Relaxed structures: SnPbHgO2Cl2

In SnPbHgO2Cl2, every Pb atom was replaced by Ge, Sr or Ba. Each began in the structure of SnPbHgO2Cl2, and the atoms and the lattice relaxed within its symmetry.

SnPbHgO2Cl2 (Cm), relaxed in mBEEF (VASP):
{"group": "Cm", "cell": {"a": 11.972, "b": 3.914, "c": 8.514, "beta": 125.23}, "sites": [["Cl", "2a", 0.0465, 0.5, 0.3148], ["Cl", "2a", 0.447, 0, 0.6645], ["Hg", "2a", 0.4948, 0.5, 0.989], ["O", "2a", 0.1868, 0, 0.0494], ["O", "2a", 0.3077, 0.5, 0.9449], ["Pb", "2a", 0.3366, 0.5, 0.2459], ["Sn", "2a", 0.1806, 0, 0.7916]]}

SrSnHgO2Cl2 (Cm), relaxed in mBEEF (VASP):
{"group": "Cm", "cell": {"a": 11.868, "b": 3.894, "c": 8.039, "beta": 121.6}, "sites": [["Cl", "2a", 0.0487, 0.5, 0.3177], ["Cl", "2a", 0.3965, 0, 0.6033], ["Hg", "2a", 0.0048, 0, 0.9946], ["O", "2a", 0.1958, 0, 0.0648], ["O", "2a", 0.3146, 0.5, 0.9319], ["Sn", "2a", 0.2034, 0, 0.804], ["Sr", "2a", 0.3363, 0.5, 0.2838]]}

BaSnHgO2Cl2 (Cm), relaxed in r2SCAN (our DFT code):
{"group": "Cm", "cell": {"a": 11.78, "b": 4.01, "c": 8.15, "beta": 122.62}, "sites": [["Ba", "2a", 0.3369, 0.5, 0.2902], ["Cl", "2a", 0.0588, 0.5, 0.3102], ["Cl", "2a", 0.4185, 0, 0.6382], ["Hg", "2a", 0.4955, 0.5, 0.9836], ["O", "2a", 0.1888, 0, 0.0526], ["O", "2a", 0.3048, 0.5, 0.9245], ["Sn", "2a", 0.1967, 0, 0.8007]]}

BaSnHgO2Cl2 (Cm), relaxed in mBEEF (VASP):
{"group": "Cm", "cell": {"a": 11.837, "b": 4.054, "c": 8.33, "beta": 122.01}, "sites": [["Ba", "2a", 0.3347, 0.5, 0.2888], ["Cl", "2a", 0.0571, 0.5, 0.3105], ["Cl", "2a", 0.4198, 0, 0.6278], ["Hg", "2a", 0.4954, 0.5, 0.9847], ["O", "2a", 0.1875, 0, 0.0528], ["O", "2a", 0.3064, 0.5, 0.9277], ["Sn", "2a", 0.1992, 0, 0.8075]]}

BaSnHgO2Cl2 (Cm), held on the lattice of SnPbHgO2Cl2, relaxed in PBEsol (our DFT code) (doubtful):
{"group": "Cm", "cell": {"a": 11.835, "b": 3.834, "c": 8.031, "beta": 125.41}, "sites": [["Ba", "2a", 0.3439, 0.5, 0.2919], ["Cl", "2a", 0.0684, 0.5, 0.3254], ["Cl", "2a", 0.4162, 0, 0.642], ["Hg", "2a", 0.496, 0.5, 0.9865], ["O", "2a", 0.1882, 0, 0.0509], ["O", "2a", 0.3028, 0.5, 0.9202], ["Sn", "2a", 0.1845, 0, 0.7832]]}

BaSnHgO2Cl2 (Cm), held on the lattice of SnPbHgO2Cl2, relaxed in r2SCAN (our DFT code):
{"group": "Cm", "cell": {"a": 11.899, "b": 3.863, "c": 8.154, "beta": 124.8}, "sites": [["Ba", "2a", 0.3439, 0.5, 0.2938], ["Cl", "2a", 0.0667, 0.5, 0.3188], ["Cl", "2a", 0.4113, 0, 0.6394], ["Hg", "2a", 0.4961, 0.5, 0.9843], ["O", "2a", 0.1881, 0, 0.0491], ["O", "2a", 0.3045, 0.5, 0.9227], ["Sn", "2a", 0.1893, 0, 0.7919]]}

BaSnHgO2Cl2 (Cm), held on the lattice of SnPbHgO2Cl2, relaxed in mBEEF (VASP):
{"group": "Cm", "cell": {"a": 11.972, "b": 3.914, "c": 8.515, "beta": 125.24}, "sites": [["Ba", "2a", 0.3442, 0.5, 0.2909], ["Cl", "2a", 0.0652, 0.5, 0.3167], ["Cl", "2a", 0.4191, 0, 0.628], ["Hg", "2a", 0.4931, 0.5, 0.9834], ["O", "2a", 0.185, 0, 0.0488], ["O", "2a", 0.3046, 0.5, 0.929], ["Sn", "2a", 0.1886, 0, 0.8032]]}
